Trigonal EuMnO2 from first principles

The starting structure is that of EuO (Fm-3m), with 1/2 of the Eu replaced by Mn in one ordered arrangement.

PBE: plane-wave DFT (VASP), gave the structure
PET-OMat-S: machine-learned potential, relaxed for itself

Computing times, on virtual CPUs of a shared server
Method | k-points | One run
PBE (VASP) | 12×12×12 | 91 s on 16 CPUs
PET-OMat-S | n/a | under 1 s on 1 CPU
One run is the wall time to compute the 4-atom cell from scratch, at fixed geometry with those k-points, plus any analysis of its bands, orbitals and charges, which differs between methods.

The density of states is a broadened average over interpolated bands, and can be 20% or more from the value at the Fermi level itself. The orbitals' densities at the program's own Fermi level add up to more than the PBE density of states. Two such values in three are over 10% too low, and some by half. PBE often misses the gap of magnetic compounds like this one. The formation energy's elemental references include antiferromagnetic fcc Mn. PBE: Without U the 4f levels lie too near the Fermi level. The Fermi velocity is from interpolated bands, which at times puts it 10 to 20% too low. Bulk EuMnO2 was computed with parallel spins. At its relaxed geometry under PBE, one antiparallel start ends about 25 meV per magnetic atom lower, so the moment, gap and stability given are not the ground state's.

Property | Method and value
Formation energy (eV/atom) | PBE gives −1.960
Spin moment per atom (μB) | PBE gives 2.87
Volume per atom (Å³) | PBE gives 13.57, PET-OMat-S gives 13.93
Bulk modulus (GPa) | PET-OMat-S gives 110
Density of states at E_F (states/eV per atom) | PBE gives 0.90
Mean Fermi velocity (10⁵ m/s) | PBE gives 1.3

It has no band gap in PBE, and the states at the Fermi level are mainly Eu f.

At 0 K, PET-OMat-S finds no imaginary vibration in a supercell of 16 atoms.

The crystal is trigonal (R-3m). Its primitive cell in POSCAR format:
EuMnO2
1.0
1.7108 2.9632 0
-1.7108 2.9632 0
0 -1.9755 5.3531
O Mn Eu
2 1 1
Direct
0.2584 0.2584 0.7751
0.7416 0.7416 0.2249
0 0 0
0.5 0.5 0.5